Relaxed structures: SnSiO4

In SnSiO4, every Sn atom was replaced by Ti, Ge or Hf. Each began in the structure of SnSiO4, and the atoms and the lattice relaxed within its symmetry.

GeSiO4 (Cmmm), relaxed in LDA (VASP):
{"group": "Cmmm", "cell": {"a": 6.014, "b": 6.075, "c": 2.773}, "sites": [["Ge", "2c", 0, 0.5, 0.5], ["O", "4g", 0.2035, 0.5, 0], ["O", "4j", 0, 0.1866, 0.5], ["Si", "2a", 0, 0, 0]]}

TiSiO4 (Cmmm), held on the lattice of SnSiO4, relaxed in LDA (VASP):
{"group": "Cmmm", "cell": {"a": 6.23, "b": 6.384, "c": 2.941}, "sites": [["O", "4g", 0.2077, 0.5, 0], ["O", "4j", 0, 0.1829, 0.5], ["Si", "2a", 0, 0, 0], ["Ti", "2c", 0, 0.5, 0.5]]}
